Computed properties of LaYPtRh (Amm2)

LaYPtRh was modelled from LaYPtPd (Amm2) by replacing Pd by Rh.

Method
We optimised the atoms and lattice with plane-wave r2SCAN, keeping the symmetry. For comparison we relaxed it with PBEsol.

Computing times, on virtual CPUs of a shared AMD EPYC server
Method | k-points | One run
r2SCAN | 8×10×10 | 1.7 min on 1 CPU
PBEsol | 8×10×10 | 69 s on 1 CPU
r2SCAN+SOC | 8×10×10 | 1.8 min on 2 CPUs
HSE06 | 7×8×8 | 88 s on 4 CPUs
HSEsol | 7×8×8 | 80 s on 4 CPUs
One run is the wall time to compute the 4-atom cell from scratch, at fixed geometry with those k-points, plus any analysis of its bands, orbitals and charges, which differs between methods.

The plasma energy is the unscreened one, from the bands' slopes on the Fermi surface, which was sampled on a fine grid of its own, and not on the k-mesh. It is not the plasmon's energy, which is shifted by transitions between bands. Among metals that have been measured, Drude fits to optical data mostly come within 10% of such values for simple and noble metals. They are up to about 40% lower for transition metals and their compounds, and lower still for strongly correlated ones. The mean over directions is a root mean square. Spin-orbit coupling can matter with Pt: in tests on metals with 5d elements, it lowered the plasma energy by 5% typically and 17% at most. The resistivity is only the part that phonons cause in a perfect, ordered crystal, by the Boltzmann equation with harmonic phonons and no thermal expansion. In tests, half of 74 compounds measured 1.1 to 2 times r2SCAN's value, or 1.2 to 2.1 times PBEsol's, in part from their defects. A quarter measured more, carbides often several times as much, and a few about a third less than was computed. Spin-orbit coupling is left out, and can matter with Pt: in tests with Ta, W, Re, Ir and Pt, leaving it out put the resistivity 4 to 36% low. The mean over directions is the inverse of the mean conductivity, and is near a polycrystal's value.

Properties
Formation energy (eV/atom): r2SCAN gives −1.066, PBEsol gives −0.938
Volume per atom (Å³): r2SCAN gives 22.99, PBEsol gives 22.21
Resistivity from phonons at 300 K (mean over directions), in μΩ cm: r2SCAN gives 20.8, PBEsol gives 19.8
Drude plasma energy (mean over directions), in eV: r2SCAN gives 4.19, PBEsol gives 4.24

It has no band gap in r2SCAN. It has none in HSE06 or HSEsol either.

Stability
At 0 K, r2SCAN finds no imaginary vibration in a supercell of 192 atoms.

Structure
data_LaYPtRh
_symmetry_space_group_name_H-M 'Amm2'
_symmetry_Int_Tables_number 38
_cell_length_a 4.238
_cell_length_b 3.903
_cell_length_c 11.12
_cell_angle_alpha 90
_cell_angle_beta 90
_cell_angle_gamma 90
loop_
_atom_site_label
_atom_site_fract_x
_atom_site_fract_y
_atom_site_fract_z
Y1 0.5 0 0.2764
Rh1 0.5 0 0.5499
La1 0 0 0.9996
Pt1 0 0 0.7258